Relaxed structures: ZrTi3Mn2

In ZrTi3Mn2, one Mn atom in 8 was replaced by V or Fe. All runs used one cell of 24 atoms, in which the atoms and the lattice relaxed.

ZrTi3Mn2 (P4/mmm), relaxed in r2SCAN+rVV10:
{"group": "P4/mmm", "cell": {"a": 3.0, "c": 10.212}, "sites": [["Mn", "2g", 0, 0, 0.3509], ["Ti", "1d", 0.5, 0.5, 0.5], ["Ti", "2h", 0.5, 0.5, 0.2223], ["Zr", "1a", 0, 0, 0]]}

V substituting for Mn in ZrTi3Mn2 (P4/mmm), 1 in 8, spin-polarized, relaxed in r2SCAN:
{"group": "I4mm", "cell": {"a": 6.104, "c": 20.534}, "sites": [["Mn", "2a", 0, 0, 0.3241], ["Mn", "2a", 0, 0, 0.6762], ["Mn", "2a", 0, 0, 0.8257], ["Mn", "4b", 0, 0.5, 0.1751], ["Mn", "4b", 0, 0.5, 0.3244], ["Ti", "8c", 0.2378, 0.2378, 0.6078], ["Ti", "8c", 0.2407, 0.2407, 0.8928], ["Ti", "8c", 0.2432, 0.2432, 0.7494], ["V", "2a", 0, 0, 0.1745], ["Zr", "2a", 0, 0, 0.4981], ["Zr", "2a", 0, 0, 0.9964], ["Zr", "4b", 0, 0.5, 0.0028]]}

V substituting for Mn in ZrTi3Mn2 (P4/mmm), 1 in 8, spin-polarized, relaxed in PBEsol:
{"group": "I4mm", "cell": {"a": 6.003, "c": 20.145}, "sites": [["Mn", "2a", 0, 0, 0.3236], ["Mn", "2a", 0, 0, 0.6753], ["Mn", "2a", 0, 0, 0.8266], ["Mn", "4b", 0, 0.5, 0.1742], ["Mn", "4b", 0, 0.5, 0.325], ["Ti", "8c", 0.2413, 0.2413, 0.6078], ["Ti", "8c", 0.2464, 0.2464, 0.7512], ["Ti", "8c", 0.2499, 0.2499, 0.891], ["V", "2a", 0, 0, 0.1769], ["Zr", "2a", 0, 0, 0.4968], ["Zr", "2a", 0, 0, 0.9958], ["Zr", "4b", 0, 0.5, 0.0031]]}

V substituting for Mn in ZrTi3Mn2 (P4/mmm), 1 in 8, spin-polarized, relaxed in r2SCAN+rVV10:
{"group": "I4mm", "cell": {"a": 6.07, "c": 20.458}, "sites": [["Mn", "2a", 0, 0, 0.3239], ["Mn", "2a", 0, 0, 0.6762], ["Mn", "2a", 0, 0, 0.8259], ["Mn", "4b", 0, 0.5, 0.175], ["Mn", "4b", 0, 0.5, 0.3245], ["Ti", "8c", 0.2386, 0.2386, 0.6079], ["Ti", "8c", 0.2431, 0.2431, 0.8922], ["Ti", "8c", 0.244, 0.244, 0.75], ["V", "2a", 0, 0, 0.1751], ["Zr", "2a", 0, 0, 0.4978], ["Zr", "2a", 0, 0, 0.996], ["Zr", "4b", 0, 0.5, 0.0029]]}

Fe substituting for Mn in ZrTi3Mn2 (P4/mmm), 1 in 8, relaxed in r2SCAN:
{"group": "I4mm", "cell": {"a": 6.009, "c": 20.484}, "sites": [["Fe", "2a", 0, 0, 0.1767], ["Mn", "2a", 0, 0, 0.3243], ["Mn", "2a", 0, 0, 0.6752], ["Mn", "2a", 0, 0, 0.8244], ["Mn", "4b", 0, 0.5, 0.1751], ["Mn", "4b", 0, 0.5, 0.3241], ["Ti", "8c", 0.2492, 0.2492, 0.6108], ["Ti", "8c", 0.2494, 0.2494, 0.7501], ["Ti", "8c", 0.25, 0.25, 0.8886], ["Zr", "2a", 0, 0, 0.4994], ["Zr", "2a", 0, 0, 0.9987], ["Zr", "4b", 0, 0.5, 0.0025]]}

Fe substituting for Mn in ZrTi3Mn2 (P4/mmm), 1 in 8, relaxed in PBEsol:
{"group": "I4mm", "cell": {"a": 5.954, "c": 20.171}, "sites": [["Fe", "2a", 0, 0, 0.1766], ["Mn", "2a", 0, 0, 0.3252], ["Mn", "2a", 0, 0, 0.6753], ["Mn", "2a", 0, 0, 0.825], ["Mn", "4b", 0, 0.5, 0.1745], ["Mn", "4b", 0, 0.5, 0.3242], ["Ti", "8c", 0.2493, 0.2493, 0.6091], ["Ti", "8c", 0.2496, 0.2496, 0.7501], ["Ti", "8c", 0.2499, 0.2499, 0.3905], ["Zr", "2a", 0, 0, 0.4977], ["Zr", "2a", 0, 0, 0.9969], ["Zr", "4b", 0, 0.5, 0.0036]]}

Fe substituting for Mn in ZrTi3Mn2 (P4/mmm), 1 in 8, relaxed in r2SCAN+rVV10:
{"group": "I4mm", "cell": {"a": 5.994, "c": 20.401}, "sites": [["Fe", "2a", 0, 0, 0.1766], ["Mn", "2a", 0, 0, 0.3244], ["Mn", "2a", 0, 0, 0.6752], ["Mn", "2a", 0, 0, 0.8244], ["Mn", "4b", 0, 0.5, 0.175], ["Mn", "4b", 0, 0.5, 0.3242], ["Ti", "8c", 0.2493, 0.2493, 0.6106], ["Ti", "8c", 0.2494, 0.2494, 0.7501], ["Ti", "8c", 0.25, 0.25, 0.3889], ["Zr", "2a", 0, 0, 0.4993], ["Zr", "2a", 0, 0, 0.9986], ["Zr", "4b", 0, 0.5, 0.0024]]}
